Tetragonal Ru2Pt2NiAl5 from first principles

The starting structure is that of RuAl (Pm-3m), with 2/5 of the Ru replaced by Pt and 1/5 of the Ru replaced by Ni in one ordered arrangement.

Structure relaxed by r2SCAN in our DFT code. Also run on that structure: the hybrid HSE06 (our DFT code). Relaxed separately: PBEsol (our DFT code).

Computing times, on virtual CPUs of a shared AMD EPYC server
Method | k-points | One run
r2SCAN (our DFT code) | 11×11×3 | 52 s on 1 CPU
r2SCAN (VASP) | 11×11×3 | not given
PBEsol (our DFT code) | 11×11×3 | 27 s on 1 CPU
r2SCAN (our DFT code, second run) | 11×11×3 | 28 s on 1 CPU
HSE06 (our DFT code) | 10×10×3 | 62 s on 6 CPUs
PBEsol+DMFT (w2dynamics) | 12×12×2 | not given
One run is the wall time to compute the 10-atom cell from scratch, at fixed geometry with those k-points, plus any analysis of its bands, orbitals and charges, which differs between methods. DMFT's k-points and times are for primitive cells, which can have fewer atoms, and one run covers its bands and all the iterations of its loop.

The properties listed below are for a state with no moment on Ni. HSE06 tends to make a metal's bands too wide and its moments too large, so a GGA is often nearer to measurement. The density of states is a broadened average over interpolated bands, and can be 20% or more from the value at the Fermi level itself.

The crystal is tetragonal (P4/mmm). Its primitive cell in JSON:
{"lattice_angstrom": [[3.0389, 0.0, 0.0], [0.0, 3.0389, 0.0], [0.0, 0.0, 14.4838]], "species": ["Al", "Al", "Al", "Al", "Al", "Ni", "Ru", "Ru", "Pt", "Pt"], "fractional": [[0.0, 0.0, 0.6935], [0.0, 0.0, 0.9086], [0.0, 0.0, 0.0914], [0.0, 0.0, 0.3065], [0.0, 0.0, 0.5], [0.5, 0.5, 0.0], [0.5, 0.5, 0.397], [0.5, 0.5, 0.603], [0.5, 0.5, 0.8077], [0.5, 0.5, 0.1923]]}

Property | Method and value
Formation energy (eV/atom) | r2SCAN gives −0.873, PBEsol gives −0.811
Volume per atom (Å³) | r2SCAN gives 13.38, PBEsol gives 13.30
Bulk modulus (GPa) | PBEsol gives 202
Density of states at E_F (states/eV per atom) | r2SCAN gives 0.37, HSE06 gives 0.23, PBEsol gives 0.43

It has no band gap in r2SCAN. It has none in HSE06 either. With 15×15×4 k-points in place of 11×11×3, r2SCAN gives a density of states at E_F of 0.32 states/eV per atom. Dynamical mean-field theory (PBEsol+DMFT in w2dynamics; U = 8.5 eV and J = 0.93 eV on Ni d; U = 4.7 eV and J = 0.62 eV on Ru d) describes the paramagnet at 600 K. Such results depend on U and J. The paramagnet is a Fermi liquid. It has a mass enhancement of 1.1 and no large unscreened d moment.

At 0 K, PBEsol finds no imaginary vibration at the zone centre.